Relaxed structures: MgSnO2

In MgSnO2, every Mg atom was replaced by Cu, Zn or Cd. Each began in the structure of MgSnO2, and the atoms and the lattice relaxed within its symmetry.

CdSnO2 (P4mm), held on the lattice of MgSnO2, relaxed in PBE+D3(BJ) (GPAW):
{"group": "P4mm", "cell": {"a": 3.854, "c": 4.591}, "sites": [["Cd", "1b", 0.5, 0.5, 0.7617], ["O", "2c", 0, 0.5, 0.0066], ["Sn", "1a", 0, 0, 0.2251]]}
